VWN2Se2 (P4/mmm)

This crystal was modelled from SnWN2Se2 (P4mm; itself made from TaNS by substitution) by replacing Sn by V.

The geometry is from PBE+D3(BJ) (VASP, 520 eV cutoff) under symmetry constraints. Single-point runs followed with r2SCAN (VASP).

Computing times, on virtual CPUs of a shared server
Method | k-points | One run
PBE+D3(BJ) (VASP) | 11×11×5 | 4.2 min on 1 CPU
r2SCAN (VASP) | 11×11×5 | 3.6 min on 2 CPUs
One run is the wall time to compute the 6-atom cell from scratch, at fixed geometry with those k-points, plus any analysis of its bands, orbitals and charges, which differs between methods.

The cell's proportions changed by 59% as it relaxed. The density of states is a broadened average over interpolated bands, and can be 20% or more from the value at the Fermi level itself. Bulk VWN2Se2 was computed with parallel spins. At its relaxed geometry under PBE+D3(BJ), the lower of two antiparallel starts ends within 15 meV per magnetic atom, so the true order is left open.

Tetragonal, P4/mmm (No. 123), with a = 4.029 Å, c = 5.191 Å
N 2f (0, 1/2, 0)
Se 1d (1/2, 1/2, 1/2), 1b (0, 0, 1/2)
V 1c (1/2, 1/2, 0)
W 1a (0, 0, 0)

Method | Formation energy (eV/atom) | Spin moment per atom (μB) | Volume per atom (Å³) | Density of states at E_F (states/eV per atom)
PBE+D3(BJ) | −0.388 | 0.18 | 14.04 | 0.67
r2SCAN | n/a | 0.28 | n/a | 0.42

It has no band gap in PBE+D3(BJ), and the states at the Fermi level are mainly V d and W d.